Relaxed structures from a DFT study of Pd on Al's site in AlAs (F-43m)

They can include metastable forms and reference structures, such as a clean host or a free molecule. Learned potentials proposed many of the starting structures, and made any amorphous part.

A periodic cell (Al63As64Pd, atomic moments summing to 0.6 μB), relaxed in r2SCAN:
128
Lattice="-11.3574 0 11.3574 0 11.3574 11.3574 -11.3574 11.3574 0" pbc="T T T"
Al -8.552 8.547 0.033
Al -2.775 0.038 2.804
Al -8.505 5.663 2.846
Al -5.675 8.508 2.838
Al -11.308 8.514 2.869
Al -8.479 11.363 2.902
As -4.253 4.252 4.256
As -7.093 7.091 4.264
As -9.91 9.932 4.296
As -12.755 12.788 4.276
Al -5.679 0.022 5.679
Al -11.356 5.688 5.674
Al -5.677 5.667 5.68
Al -0.002 5.687 5.682
Al -14.19 8.532 5.681
Al -8.504 8.501 5.704
Al -2.847 8.504 5.659
Al -11.344 11.355 5.691
Al -5.679 11.359 5.678
Al -14.194 14.196 5.684
As -7.101 4.252 7.102
As -9.935 7.086 7.112
As -4.26 7.092 7.095
As -12.772 9.942 7.106
As -7.088 9.935 7.106
As -15.615 12.779 7.109
As -9.929 12.785 7.104
As -12.773 15.617 7.099
Al -14.202 5.693 8.512
Al -8.527 5.655 8.535
Al -2.848 5.666 8.514
Al -17.046 8.535 8.527
Al -11.354 8.515 8.523
Al -5.675 8.51 8.524
Al -0.044 8.525 8.5
Al -14.194 11.357 8.526
Al -8.511 11.357 8.52
Al -17.049 14.19 8.529
Al -11.352 14.201 8.522
Al -8.582 0.039 8.553
As -9.956 4.233 9.944
As -12.776 7.101 9.94
As -7.101 7.092 9.939
As -15.618 9.943 9.944
As -9.936 9.941 9.939
As -4.251 9.948 9.92
As -12.775 12.783 9.94
As -7.094 12.784 9.935
As -15.624 15.612 9.941
As -9.932 15.627 9.937
As -12.781 18.441 9.925
As -18.472 12.775 9.958
Al -2.796 8.554 11.327
Al -5.671 11.356 11.347
Pd -11.369 0.109 11.356
Al -17.04 5.686 11.353
Al -11.357 5.671 11.357
Al -5.674 5.685 11.359
Al -14.197 8.516 11.359
Al -8.517 8.517 11.356
Al -17.041 11.355 11.369
Al -11.357 11.359 11.358
Al -19.914 14.167 11.39
Al -14.197 14.199 11.361
Al -8.515 14.2 11.355
Al -11.355 17.038 11.359
As -12.761 4.233 12.767
As -15.611 7.09 12.776
As -9.939 7.101 12.773
As -18.456 9.943 12.797
As -12.778 9.941 12.776
As -7.096 9.944 12.769
As -15.62 12.784 12.78
As -9.938 12.784 12.775
As -4.237 12.777 12.753
As -18.462 15.619 12.781
As -12.781 15.627 12.779
As -7.087 15.612 12.774
As -9.928 18.438 12.793
As -15.595 18.488 12.766
As -12.665 21.284 12.762
As -21.26 12.729 12.879
Al -14.186 5.655 14.181
Al -8.514 5.692 14.2
Al -11.359 8.516 14.191
Al -5.67 8.535 14.187
Al -14.202 11.357 14.196
Al -8.52 11.358 14.189
Al -22.685 14.199 14.212
Al -17.036 14.205 14.203
Al -11.36 14.202 14.194
Al -5.661 14.189 14.185
Al -14.192 17.056 14.194
As -12.778 7.088 15.603
As -15.623 9.935 15.612
As -9.942 9.943 15.608
As -18.429 12.795 15.648
As -12.785 12.786 15.61
As -7.098 12.78 15.605
As -21.281 15.639 15.632
As -15.619 15.643 15.61
As -9.94 15.617 15.618
As -18.45 18.481 15.612
As -12.776 18.471 15.619
As -15.589 21.314 15.594
Al -8.525 8.533 17.033
Al -11.369 11.357 17.024
Al -19.866 14.208 17.046
Al -14.206 14.209 17.025
Al -8.519 14.196 17.033
Al -17.037 17.058 17.035
As -12.801 9.938 18.425
As -15.647 12.796 18.42
As -9.961 12.791 18.441
As -12.793 15.645 18.433
As -18.455 15.643 18.46
As -21.297 18.475 18.456
As -15.624 18.481 18.457
As -18.484 21.314 18.477
Al -14.232 11.377 19.814
Al -17.037 14.207 19.868
Al -11.396 14.207 19.852
Al -19.879 17.057 19.879
As -12.816 12.752 21.186
As -15.616 15.626 21.288
As -18.475 18.487 21.305
As -21.392 21.29 21.33
Al -14.163 14.175 22.669

A periodic cell (Al26As27Pd, charge +1), relaxed in HSE06:
54
Lattice="-8.5181 0 8.5181 0 8.5181 8.5181 -8.5181 8.5181 0" pbc="T T T"
Al -5.694 5.726 0.039
Al -2.846 0.101 2.836
Al -2.821 5.598 2.815
Al -8.488 5.723 2.839
Al -8.498 11.309 2.85
Al -5.572 8.433 2.956
As -4.268 4.236 4.257
As -7.087 7.075 4.313
As -9.924 9.942 4.294
Al -2.947 8.45 5.576
Al -5.693 0.102 5.675
Al -2.839 2.851 5.688
Al -5.709 5.598 5.705
Al -11.361 5.689 5.684
Al -0.052 5.726 5.678
Al -8.516 8.501 5.708
Al -5.698 11.374 5.695
As -7.134 4.175 7.116
As -9.933 7.077 7.112
As -4.317 7.083 7.075
As -12.754 9.94 7.12
As -7.113 9.954 7.103
As -9.943 12.8 7.099
Pd -8.518 0.242 8.527
Al -8.526 5.63 8.518
Al -2.842 5.729 8.47
Al -11.339 8.501 8.528
Al -5.713 8.505 8.507
Al -14.205 11.304 8.541
Al -2.848 11.303 8.48
Al -8.526 11.375 8.517
As -9.924 4.174 9.914
As -7.122 7.082 9.921
As -4.299 9.946 9.911
As -9.942 9.955 9.928
As -12.774 12.8 9.935
As -7.112 12.803 9.934
As -9.886 15.71 9.887
As -12.734 7.075 9.957
As -15.492 9.779 10.084
Al -5.694 5.692 11.349
Al -8.538 8.505 11.327
Al -11.35 11.374 11.344
Al -5.699 11.369 11.343
As -9.967 7.082 12.724
As -7.134 9.947 12.74
As -12.784 9.998 12.778
As -15.623 12.802 12.791
As -9.947 12.807 12.76
As -12.786 15.635 12.776
Al -8.568 11.31 14.184
As -10.063 9.791 15.482
As -12.798 12.804 15.62
As -15.683 15.711 15.667

A periodic cell (Al26As27Pd, net moment 1 μB), relaxed in HSE06:
54
Lattice="-8.5181 0 8.5181 0 8.5181 8.5181 -8.5181 8.5181 0" pbc="T T T"
Al -5.695 5.694 0.028
Al -2.789 0.051 2.805
Al -2.831 5.643 2.82
Al -8.473 5.677 2.858
Al -5.639 8.507 2.892
As -4.257 4.246 4.26
As -7.074 7.088 4.291
As -9.911 9.945 4.271
Al -5.73 0.051 5.712
Al -5.68 5.643 5.704
Al -11.361 5.694 5.683
Al -0.042 5.687 5.669
Al -8.504 8.508 5.693
Al -11.365 11.34 5.681
As -7.112 4.222 7.106
As -9.934 7.099 7.109
As -4.259 7.098 7.084
As -12.787 9.941 7.122
As -7.089 9.948 7.1
As -9.943 12.764 7.092
Pd -8.525 0.116 8.519
Al -8.517 5.656 8.518
Al -2.816 5.7 8.49
Al -11.361 8.508 8.529
Al -5.672 8.51 8.51
Al -8.515 11.356 8.521
Al -14.224 11.331 8.557
As -9.929 4.222 9.924
As -7.103 7.101 9.926
As -9.945 9.948 9.937
As -4.245 9.945 9.911
As -12.771 12.801 9.931
As -7.087 12.763 9.948
As -9.838 15.61 9.903
As -12.772 7.091 9.953
As -15.562 9.872 10.032
Al -8.529 8.511 11.346
Al -5.677 5.695 11.353
Al -17.003 11.347 11.357
Al -5.667 11.337 11.357
Al -11.361 11.372 11.357
As -9.96 7.094 12.751
As -7.126 9.95 12.767
As -12.778 9.967 12.776
As -15.611 12.804 12.785
As -9.947 12.808 12.767
As -12.778 15.653 12.777
Al -11.388 8.523 14.151
Al -14.192 11.373 14.199
Al -8.567 11.351 14.192
As -9.994 9.896 15.519
As -12.787 12.805 15.621
As -15.701 15.614 15.671
Al -11.334 11.335 16.98

A periodic cell (Al26As27Pd, charge -1, net moment 2 μB), relaxed in HSE06:
54
Lattice="-8.5181 0 8.5181 0 8.5181 8.5181 -8.5181 8.5181 0" pbc="T T T"
Al -2.816 0.001 2.816
Al -8.533 5.716 2.821
Al -5.638 8.503 2.881
As -4.258 4.249 4.259
As -7.09 7.086 4.276
As -9.932 9.939 4.263
Al -2.874 8.512 5.643
Al -5.703 0.002 5.703
Al -5.695 5.644 5.698
Al -8.514 8.51 5.683
Al -11.345 11.358 5.689
As -7.108 4.206 7.107
As -9.935 7.084 7.101
As -4.272 7.087 7.091
As -12.773 9.942 7.103
As -7.095 9.948 7.099
As -9.936 12.803 7.102
Pd -8.519 0.178 8.518
Al -8.518 5.641 8.518
Al -14.219 5.72 8.501
Al -2.813 5.723 8.535
Al -11.356 8.509 8.521
Al -5.678 8.511 8.518
Al -8.516 11.374 8.52
Al -14.209 11.312 8.565
As -9.929 4.205 9.928
As -12.761 7.084 9.947
As -7.101 7.085 9.933
As -9.941 9.948 9.938
As -4.259 9.944 9.932
As -12.77 12.792 9.922
As -7.098 12.803 9.936
As -9.889 15.669 9.904
As -15.533 9.883 10.029
Al -11.336 5.644 11.341
Al -5.689 11.356 11.347
Al -8.52 8.511 11.354
Al -16.989 11.316 11.351
Al -11.362 11.374 11.364
Al -14.188 14.19 11.363
As -9.944 7.089 12.763
As -7.105 9.941 12.776
As -12.777 9.952 12.777
As -15.628 12.794 12.784
As -9.926 12.795 12.769
As -12.777 15.638 12.778
Al -8.502 5.72 14.219
Al -8.571 11.319 14.203
Al -14.19 11.373 14.192
Al -11.366 14.187 14.191
As -10.022 9.898 15.524
As -12.787 12.793 15.631
As -15.657 15.67 15.659
Al -11.346 11.316 16.981

A periodic cell (Al26As27Pd, charge -2, net moment 1 μB), relaxed in HSE06:
54
Lattice="-8.5181 0 8.5181 0 8.5181 8.5181 -8.5181 8.5181 0" pbc="T T T"
As -7.089 7.096 4.24
As -9.928 9.94 4.233
As -4.256 4.256 4.254
Al -5.68 5.684 5.686
Al -8.51 8.514 5.658
Al -11.361 11.328 5.676
As -7.093 4.248 7.096
As -9.939 7.103 7.093
As -4.23 7.095 7.093
As -12.809 9.937 7.102
As -7.082 9.941 7.087
As -9.943 12.765 7.085
Pd -8.506 0.046 8.516
Al -8.514 5.666 8.516
Al -11.379 8.514 8.518
Al -5.649 8.515 8.512
Al -8.514 11.356 8.515
Al -11.32 14.205 8.544
Al -14.227 11.34 8.579
As -9.935 4.248 9.935
As -12.8 7.097 9.936
As -7.089 7.103 9.936
As -9.946 9.94 9.943
As -4.221 9.938 9.929
As -12.771 12.789 9.923
As -7.086 12.767 9.942
As -9.868 15.587 9.885
As -15.599 9.949 9.965
Al -11.35 5.685 11.342
Al -14.219 8.57 11.334
Al -16.974 11.346 11.331
Al -8.538 14.201 11.334
Al -11.288 16.988 11.297
Al -8.518 8.513 11.372
Al -5.672 11.328 11.354
Al -11.373 11.369 11.377
Al -14.178 14.192 11.366
As -9.94 7.095 12.789
As -12.77 9.917 12.776
As -7.102 9.938 12.798
As -15.618 12.788 12.773
As -9.923 12.787 12.776
As -12.77 15.651 12.774
Al -11.323 8.57 14.219
Al -8.573 11.342 14.222
Al -14.169 11.368 14.176
Al -17.009 14.198 14.211
Al -11.365 14.188 14.184
Al -14.257 16.985 14.25
As -9.941 9.943 15.592
As -12.77 12.786 15.628
As -15.677 15.581 15.659
Al -11.316 11.337 16.969
Al -14.224 14.204 17.002

A periodic cell (Al26As27Pd, charge -3), relaxed in HSE06:
54
Lattice="-8.5181 0 8.5181 0 8.5181 8.5181 -8.5181 8.5181 0" pbc="T T T"
As -7.104 7.098 4.235
As -9.945 9.943 4.238
As -4.258 4.268 4.257
Al -5.691 5.695 5.69
Al -8.519 8.518 5.657
Al -11.346 11.355 5.691
As -7.092 4.235 7.094
As -9.94 7.091 7.094
As -4.235 7.097 7.105
As -12.799 9.942 7.092
As -7.092 9.946 7.093
As -9.938 12.81 7.099
Pd -8.525 0.065 8.518
Al -8.518 5.646 8.519
Al -11.377 8.517 8.517
Al -5.656 8.518 8.521
Al -8.517 11.382 8.518
Al -14.234 11.315 8.588
Al -11.314 14.238 8.595
As -9.942 4.234 9.945
As -12.802 7.099 9.931
As -7.095 7.092 9.94
As -15.62 9.922 9.935
As -9.943 9.947 9.943
As -4.236 9.942 9.946
As -12.779 12.776 9.916
As -7.099 12.812 9.936
As -9.911 15.648 9.916
Al -11.344 5.697 11.344
Al -14.234 8.58 11.32
Al -16.967 11.313 11.321
Al -5.691 11.354 11.344
Al -8.593 14.238 11.316
Al -11.323 16.963 11.326
Al -8.516 8.517 11.378
Al -11.379 11.369 11.385
Al -14.185 14.167 11.37
As -9.931 7.097 12.801
As -12.775 9.907 12.779
As -7.091 9.941 12.798
As -15.638 12.777 12.775
As -9.912 12.774 12.782
As -12.777 15.621 12.777
Al -11.318 8.578 14.236
Al -8.584 11.312 14.236
Al -14.17 11.37 14.173
Al -16.959 14.239 14.241
Al -11.368 14.163 14.185
Al -14.23 16.963 14.23
As -9.932 9.923 15.619
As -12.773 12.775 15.642
As -15.644 15.652 15.643
Al -11.316 11.312 16.968
Al -14.24 14.239 16.958

A periodic cell (Al26As27Pd, charge -1), relaxed in HSE06:
54
Lattice="-8.5181 0 8.5181 0 8.5181 8.5181 -8.5181 8.5181 0" pbc="T T T"
Al -11.253 8.511 2.769
Al -8.471 5.638 2.872
As -9.916 9.95 4.248
As -4.261 4.25 4.258
As -7.073 7.102 4.267
Al -0.048 5.637 5.644
Al -11.37 5.7 5.681
Al -5.663 5.683 5.698
Al -8.508 8.515 5.673
Al -11.39 11.308 5.675
As -7.097 4.267 7.102
As -9.944 7.12 7.106
As -4.214 7.108 7.091
As -12.837 9.936 7.124
As -7.078 9.94 7.091
As -9.955 12.725 7.078
Al -8.518 5.685 8.519
Pd -17.025 8.527 8.526
Al -11.393 8.515 8.528
Al -5.644 8.515 8.509
Al -8.518 11.335 8.518
Al -11.313 14.191 8.506
Al -5.722 14.19 8.524
Al -14.251 11.358 8.585
As -9.94 4.269 9.935
As -12.825 7.108 9.944
As -7.091 7.119 9.932
As -9.958 9.939 9.944
As -4.201 9.937 9.911
As -12.77 12.806 9.93
As -9.789 15.524 9.894
As -15.645 9.962 9.996
As -7.082 12.728 9.954
Al -11.376 5.684 11.336
Al -5.662 5.703 11.358
Al -8.528 8.515 11.363
Al -14.23 8.58 11.354
Al -5.65 11.308 11.36
Al -16.995 11.393 11.358
Al -11.376 11.371 11.371
As -9.964 7.101 12.768
As -12.773 9.936 12.78
As -7.121 9.948 12.789
As -15.595 12.808 12.778
As -9.954 12.806 12.779
As -12.774 15.676 12.778
Al -11.318 8.581 14.206
Al -14.173 11.372 14.187
Al -8.562 11.385 14.202
Al -5.783 8.508 14.266
As -9.904 9.954 15.572
As -12.778 12.804 15.627
As -15.767 15.521 15.657
Al -11.3 11.355 16.969

A periodic cell (Al26As27Pd, charge +1, net moment 2 μB), relaxed in HSE06:
54
Lattice="-8.5181 0 8.5181 0 8.5181 8.5181 -8.5181 8.5181 0" pbc="T T T"
Al -2.837 2.851 0.022
Al -5.667 5.651 0.05
Al -2.825 0.051 2.817
Al -0.033 2.86 2.836
Al -2.856 5.682 2.843
Al -5.682 8.521 2.846
Al -8.478 5.65 2.864
As -4.269 4.257 4.257
As -7.1 7.109 4.261
As -9.933 9.942 4.26
Al -5.711 0.051 5.698
Al -2.859 2.827 5.667
Al -8.505 2.853 5.685
Al -11.352 5.687 5.691
Al -5.681 5.682 5.67
Al -0.063 5.65 5.652
Al -8.521 8.516 5.682
Al -2.847 8.521 5.676
Al -5.682 11.35 5.677
As -7.107 4.282 7.096
As -9.944 7.111 7.102
As -4.272 7.11 7.088
As -12.786 9.941 7.11
As -7.102 9.941 7.092
As -9.951 12.745 7.091
Al -5.695 2.856 8.491
Al -8.527 5.691 8.518
Al -2.868 5.654 8.46
Al -11.364 8.516 8.524
Al -5.69 8.518 8.511
Al -8.526 11.337 8.517
Pd -8.518 17.016 8.523
As -9.948 4.282 9.937
As -12.785 7.109 9.944
As -7.11 7.112 9.932
As -15.623 9.947 9.948
As -9.952 9.941 9.94
As -4.268 9.941 9.924
As -7.104 12.749 9.941
As -12.79 12.778 9.946
As -9.923 15.551 9.916
Al -5.699 5.69 11.343
Al -8.533 8.517 11.351
Al -11.367 11.35 11.361
Al -5.679 11.346 11.365
As -9.955 7.109 12.77
As -12.783 9.941 12.779
As -7.121 9.942 12.773
As -15.613 12.778 12.772
As -9.955 12.776 12.784
As -12.785 15.619 12.777
As -9.94 9.937 15.616
As -12.777 12.777 15.608
As -15.65 15.549 15.632

A periodic cell (Al26As27Pd, net moment 3 μB), relaxed in HSE06:
54
Lattice="-8.5181 0 8.5181 0 8.5181 8.5181 -8.5181 8.5181 0" pbc="T T T"
Al -2.824 2.829 0.014
Al -5.67 5.676 0.007
Al -2.842 0.017 2.842
Al -5.68 2.847 2.839
Al -0.011 2.832 2.828
Al -8.514 5.676 2.848
As -4.259 4.269 4.258
As -7.099 7.109 4.256
As -9.939 9.945 4.262
Al -5.676 0.017 5.676
Al -8.508 2.828 5.695
Al -2.838 2.847 5.678
Al -11.351 5.669 5.684
Al -5.679 5.69 5.676
Al -0.007 5.678 5.671
Al -8.518 8.521 5.679
As -7.096 4.271 7.094
As -9.938 7.102 7.098
As -4.259 7.109 7.097
As -12.772 9.945 7.096
As -7.097 9.945 7.097
As -9.937 12.784 7.098
Al -5.69 2.833 8.503
Al -8.518 5.68 8.518
Al -2.847 5.678 8.508
Al -11.356 8.52 8.518
Al -5.679 8.521 8.519
Al -8.518 11.36 8.518
Pd -8.514 17 8.521
As -9.94 4.271 9.942
As -12.779 7.109 9.938
As -7.098 7.102 9.938
As -15.621 9.941 9.932
As -9.939 9.945 9.939
As -4.264 9.946 9.94
As -12.784 12.769 9.935
As -7.1 12.785 9.937
As -9.962 15.595 9.961
Al -11.358 5.69 11.359
Al -5.683 5.672 11.353
Al -14.203 8.529 11.352
Al -8.517 8.521 11.358
Al -11.361 11.354 11.365
As -9.938 7.109 12.779
As -12.775 9.932 12.779
As -7.097 9.946 12.774
As -15.619 12.769 12.77
As -9.932 12.767 12.788
As -12.776 15.611 12.778
Al -11.347 8.528 14.207
Al -14.19 11.354 14.193
As -9.927 9.934 15.629
As -12.766 12.767 15.622
As -15.591 15.595 15.593

A periodic cell (Al26As27Pd, charge +1), relaxed in DD-RSH-CAM:
54
Lattice="-8.5181 0 8.5181 0 8.5181 8.5181 -8.5181 8.5181 0" pbc="T T T"
Al -5.697 5.729 0.038
Al -2.845 0.102 2.834
Al -2.82 5.596 2.814
Al -8.489 5.726 2.836
Al -8.495 11.306 2.847
Al -5.57 8.431 2.958
As -4.268 4.237 4.257
As -7.087 7.074 4.314
As -9.923 9.943 4.294
Al -2.949 8.448 5.573
Al -5.695 0.103 5.677
Al -2.839 2.85 5.688
Al -5.71 5.596 5.706
Al -11.361 5.689 5.684
Al -0.051 5.728 5.68
Al -8.516 8.501 5.707
Al -5.698 11.375 5.696
As -7.135 4.173 7.116
As -9.932 7.077 7.113
As -4.318 7.082 7.075
As -12.754 9.941 7.12
As -7.113 9.954 7.104
As -9.943 12.8 7.099
Pd -8.517 0.246 8.528
Al -8.526 5.629 8.518
Al -2.839 5.731 8.471
Al -11.339 8.501 8.528
Al -5.713 8.504 8.507
Al -14.208 11.301 8.544
Al -2.845 11.3 8.477
Al -8.526 11.375 8.517
As -9.923 4.172 9.913
As -7.122 7.082 9.921
As -4.299 9.947 9.91
As -9.942 9.955 9.928
As -12.774 12.801 9.933
As -7.112 12.803 9.933
As -9.884 15.714 9.884
As -12.733 7.074 9.957
As -15.489 9.773 10.087
Al -5.694 5.692 11.349
Al -8.538 8.505 11.328
Al -11.349 11.375 11.343
Al -5.7 11.368 11.343
As -9.967 7.081 12.723
As -7.135 9.948 12.741
As -12.784 10.001 12.778
As -15.624 12.803 12.791
As -9.946 12.808 12.76
As -12.786 15.635 12.776
Al -8.571 11.307 14.186
As -10.065 9.784 15.48
As -12.798 12.805 15.621
As -15.686 15.716 15.669

A periodic cell (Al26As27Pd, net moment 1 μB), relaxed in DD-RSH-CAM:
54
Lattice="-8.5181 0 8.5181 0 8.5181 8.5181 -8.5181 8.5181 0" pbc="T T T"
Al -5.696 5.696 0.028
Al -2.788 0.052 2.804
Al -2.83 5.642 2.82
Al -8.473 5.679 2.857
Al -5.638 8.507 2.893
As -4.257 4.246 4.26
As -7.074 7.088 4.291
As -9.91 9.946 4.271
Al -5.731 0.052 5.713
Al -5.68 5.642 5.705
Al -11.361 5.694 5.683
Al -0.041 5.689 5.67
Al -8.504 8.508 5.693
Al -11.365 11.339 5.681
As -7.112 4.22 7.106
As -9.933 7.099 7.11
As -4.259 7.098 7.084
As -12.787 9.942 7.123
As -7.089 9.948 7.1
As -9.943 12.764 7.091
Pd -8.524 0.112 8.52
Al -8.517 5.655 8.518
Al -2.815 5.701 8.49
Al -11.361 8.508 8.529
Al -5.672 8.51 8.51
Al -8.515 11.356 8.521
Al -14.225 11.33 8.56
As -9.929 4.22 9.924
As -7.103 7.101 9.926
As -9.946 9.948 9.937
As -4.245 9.946 9.91
As -12.77 12.802 9.93
As -7.087 12.763 9.948
As -9.838 15.612 9.902
As -12.771 7.091 9.954
As -15.561 9.868 10.032
Al -8.529 8.51 11.347
Al -5.677 5.695 11.353
Al -16.999 11.346 11.355
Al -5.667 11.337 11.357
Al -11.361 11.373 11.357
As -9.96 7.094 12.751
As -12.779 9.968 12.776
As -7.127 9.951 12.768
As -15.612 12.806 12.786
As -9.947 12.809 12.766
As -12.778 15.654 12.777
Al -11.39 8.524 14.15
Al -14.192 11.374 14.199
Al -8.569 11.35 14.193
As -9.995 9.893 15.519
As -12.787 12.806 15.622
As -15.702 15.617 15.672
Al -11.333 11.334 16.977

A periodic cell (Al26As27Pd, charge -1, net moment 2 μB), relaxed in DD-RSH-CAM:
54
Lattice="-8.5181 0 8.5181 0 8.5181 8.5181 -8.5181 8.5181 0" pbc="T T T"
Al -2.815 -0.002 2.815
Al -8.535 5.716 2.82
Al -5.635 8.501 2.884
As -4.258 4.249 4.259
As -7.091 7.085 4.275
As -9.933 9.939 4.262
Al -2.878 8.509 5.639
Al -5.704 -0.001 5.704
Al -5.695 5.643 5.699
Al -8.514 8.51 5.683
Al -11.345 11.358 5.689
As -7.108 4.205 7.108
As -9.935 7.084 7.101
As -4.272 7.086 7.092
As -12.774 9.942 7.102
As -7.095 9.948 7.099
As -9.936 12.804 7.102
Pd -8.519 0.184 8.518
Al -8.518 5.64 8.518
Al -14.22 5.72 8.5
Al -11.356 8.509 8.52
Al -5.677 8.511 8.518
Al -8.516 11.374 8.52
Al -11.33 14.241 8.537
Al -14.208 11.313 8.567
As -9.928 4.204 9.928
As -12.761 7.083 9.946
As -7.101 7.085 9.933
As -9.941 9.948 9.938
As -4.258 9.944 9.932
As -12.769 12.792 9.922
As -7.098 12.804 9.936
As -9.888 15.67 9.902
As -15.528 9.883 10.033
Al -11.336 5.643 11.341
Al -5.69 11.356 11.347
Al -8.519 8.511 11.354
Al -16.987 11.316 11.352
Al -11.361 11.374 11.363
Al -14.188 14.19 11.364
As -9.943 7.088 12.763
As -7.105 9.941 12.776
As -12.777 9.954 12.777
As -15.629 12.795 12.785
As -9.926 12.795 12.769
As -12.777 15.638 12.778
Al -8.5 5.72 14.22
Al -8.572 11.32 14.201
Al -14.191 11.374 14.193
Al -11.366 14.187 14.191
As -10.028 9.899 15.518
As -12.787 12.794 15.631
As -15.659 15.671 15.661
Al -11.348 11.317 16.98

A periodic cell (Al26As27Pd, charge -2, net moment 1 μB), relaxed in DD-RSH-CAM:
54
Lattice="-8.5181 0 8.5181 0 8.5181 8.5181 -8.5181 8.5181 0" pbc="T T T"
As -7.091 7.095 4.239
As -9.93 9.939 4.232
As -4.256 4.256 4.254
Al -5.68 5.684 5.686
Al -8.51 8.514 5.658
Al -11.36 11.328 5.676
As -7.093 4.248 7.096
As -9.939 7.103 7.093
As -4.23 7.094 7.094
As -12.81 9.936 7.1
As -7.082 9.94 7.088
As -9.944 12.767 7.085
Pd -8.505 0.049 8.516
Al -8.514 5.667 8.516
Al -11.379 8.514 8.518
Al -5.648 8.515 8.513
Al -8.514 11.357 8.515
Al -11.32 14.205 8.548
Al -14.224 11.342 8.579
As -9.935 4.248 9.935
As -12.801 7.096 9.935
As -7.088 7.103 9.936
As -9.946 9.94 9.942
As -4.22 9.937 9.931
As -12.771 12.789 9.924
As -7.086 12.769 9.943
As -9.869 15.589 9.886
As -15.594 9.954 9.969
Al -11.35 5.685 11.343
Al -14.217 8.569 11.336
Al -16.975 11.347 11.334
Al -8.542 14.201 11.333
Al -11.289 16.982 11.298
Al -8.518 8.513 11.372
Al -5.672 11.328 11.353
Al -11.372 11.369 11.376
Al -14.177 14.192 11.367
As -9.939 7.094 12.79
As -12.77 9.917 12.776
As -7.1 9.937 12.799
As -15.618 12.787 12.773
As -9.923 12.787 12.777
As -12.77 15.651 12.774
Al -11.326 8.568 14.217
Al -8.572 11.343 14.22
Al -14.169 11.368 14.176
Al -17.006 14.198 14.212
Al -11.366 14.188 14.183
Al -14.256 16.979 14.249
As -9.946 9.948 15.588
As -12.77 12.785 15.628
As -15.675 15.582 15.657
Al -11.318 11.338 16.97
Al -14.224 14.204 16.998

A periodic cell (Al26As27Pd, charge -3), relaxed in DD-RSH-CAM:
54
Lattice="-8.5181 0 8.5181 0 8.5181 8.5181 -8.5181 8.5181 0" pbc="T T T"
As -7.104 7.098 4.234
As -9.945 9.944 4.237
As -4.258 4.269 4.257
Al -5.691 5.695 5.69
Al -8.519 8.518 5.657
Al -11.346 11.355 5.691
As -7.092 4.234 7.094
As -9.94 7.092 7.094
As -4.234 7.097 7.105
As -12.8 9.943 7.092
As -7.092 9.947 7.093
As -9.937 12.812 7.099
Pd -8.525 0.067 8.518
Al -8.518 5.646 8.519
Al -11.378 8.517 8.517
Al -5.656 8.518 8.521
Al -8.517 11.382 8.518
Al -14.234 11.314 8.589
Al -11.313 14.239 8.597
As -9.943 4.233 9.945
As -12.804 7.099 9.93
As -7.095 7.092 9.94
As -15.623 9.92 9.932
As -9.943 9.947 9.943
As -4.234 9.943 9.946
As -12.779 12.776 9.915
As -7.099 12.814 9.936
As -9.909 15.651 9.914
Al -11.344 5.697 11.344
Al -14.235 8.581 11.319
Al -16.965 11.313 11.32
Al -5.692 11.355 11.344
Al -8.595 14.238 11.315
Al -11.323 16.961 11.326
Al -8.517 8.517 11.379
Al -11.38 11.368 11.385
Al -14.185 14.166 11.37
As -9.93 7.097 12.803
As -12.775 9.905 12.779
As -7.091 9.941 12.799
As -15.639 12.777 12.775
As -9.911 12.774 12.782
As -12.777 15.622 12.778
Al -11.317 8.579 14.237
Al -8.586 11.311 14.237
Al -14.17 11.369 14.173
Al -16.957 14.239 14.241
Al -11.368 14.162 14.185
Al -14.23 16.961 14.231
As -9.929 9.92 15.622
As -12.773 12.774 15.643
As -15.646 15.656 15.646
Al -11.316 11.312 16.967
Al -14.241 14.24 16.956

A periodic cell (Al26As27Pd, charge -1), relaxed in DD-RSH-CAM:
54
Lattice="-8.5181 0 8.5181 0 8.5181 8.5181 -8.5181 8.5181 0" pbc="T T T"
Al -11.251 8.511 2.768
Al -8.47 5.638 2.872
As -9.915 9.95 4.247
As -4.261 4.25 4.258
As -7.072 7.103 4.266
Al -0.049 5.637 5.644
Al -11.371 5.701 5.68
Al -5.663 5.683 5.699
Al -8.508 8.515 5.672
Al -11.391 11.307 5.675
As -7.097 4.266 7.102
As -9.944 7.12 7.106
As -4.213 7.109 7.09
As -12.838 9.936 7.125
As -7.077 9.94 7.09
As -9.956 12.724 7.078
Al -8.518 5.684 8.519
Pd -17.024 8.516 8.526
Al -11.393 8.515 8.528
Al -5.644 8.515 8.509
Al -8.518 11.334 8.518
Al -11.312 14.191 8.506
Al -5.723 14.191 8.524
Al -14.251 11.357 8.587
As -9.94 4.268 9.935
As -12.826 7.109 9.944
As -7.091 7.119 9.931
As -9.959 9.939 9.944
As -4.201 9.937 9.911
As -12.77 12.807 9.93
As -9.787 15.525 9.893
As -15.648 9.962 9.996
As -7.081 12.728 9.954
Al -11.376 5.684 11.336
Al -5.662 5.704 11.358
Al -8.528 8.514 11.364
Al -14.23 8.583 11.353
Al -5.649 11.307 11.36
Al -16.994 11.394 11.359
Al -11.376 11.371 11.371
As -9.965 7.102 12.768
As -12.773 9.935 12.78
As -7.121 9.949 12.789
As -15.595 12.809 12.779
As -9.954 12.807 12.778
As -12.774 15.677 12.778
Al -11.318 8.583 14.207
Al -14.173 11.372 14.187
Al -8.564 11.386 14.202
Al -5.785 8.507 14.268
As -9.9 9.953 15.573
As -12.779 12.805 15.628
As -15.769 15.521 15.658
Al -11.299 11.354 16.966
